Crystal record: Zr3Ga (Pmmn)

Zr3Ga was modelled from Ti3Ga (Pmmn) by replacing Ti by Zr.

Structure relaxed by r2SCAN in our DFT code. Relaxed separately: the hybrid HSE06 (our DFT code) and PBEsol (our DFT code).

Computing times, on virtual CPUs of a shared AMD EPYC server
Method | k-points | One run
r2SCAN (our DFT code) | 8×7×7 | 90 s on 1 CPU
PBEsol (our DFT code) | 8×7×7 | 51 s on 1 CPU
SCAN+rVV10 (VASP) | 8×7×7 | not given
r2SCAN+SOC (our DFT code) | 8×7×7 | 90 s on 2 CPUs
HSE06 (our DFT code) | 7×6×6 | 80 s on 6 CPUs
One run is the wall time to compute the 8-atom cell from scratch, at fixed geometry with those k-points, plus any analysis of its bands, orbitals and charges, which differs between methods.

The resistivity is only the part that phonons cause in a perfect, ordered crystal, by the Boltzmann equation with harmonic phonons and no thermal expansion. In tests, half of 74 compounds measured 1.1 to 2 times r2SCAN's value, or 1.2 to 2.1 times PBEsol's, in part from their defects. A quarter measured more, carbides often several times as much, and a few about a third less than was computed. With a mean free path under about 3 nm a real metal's resistivity begins to saturate. That is left out, and may be why PBEsol puts titanium's and vanadium's about 25% high. Vanadium's is 60% high in r2SCAN, which makes its coupling too strong. The mean over directions is the inverse of the mean conductivity, and is near a polycrystal's value. HSE06 tends to make a metal's bands too wide and its moments too large, so a GGA is often nearer to measurement.

Method | Formation energy (eV/atom) | Volume per atom (Å³) | Resistivity from phonons at 300 K (mean over directions), in μΩ cm | Bulk modulus (GPa)
r2SCAN | −0.313 | 20.89 | 117.6 | n/a
HSE06 | −0.306 | 20.95 | n/a | n/a
PBEsol | −0.313 | 20.11 | 116.4 | 106

It has no band gap in r2SCAN, and the states at the Fermi level are mainly Zr d. It has none in HSE06 either.

At 0 K, r2SCAN finds no imaginary vibration in a supercell of 96 atoms, though the machine-learned potential PET-OMAD-S finds it unstable against strain.

The crystal is orthorhombic (Pmmn). Its primitive cell in extended XYZ format, in Å:
8
Lattice="5.055 0 0 0 5.9169 0 0 0 5.5864" pbc="T T T"
Zr 2.528 2.958 0.73
Zr 0 0 4.856
Zr 2.528 1.492 3.642
Zr 0 1.467 1.945
Zr 2.528 4.425 3.642
Zr 0 4.45 1.945
Ga 2.528 0 0.935
Ga 0 2.958 4.652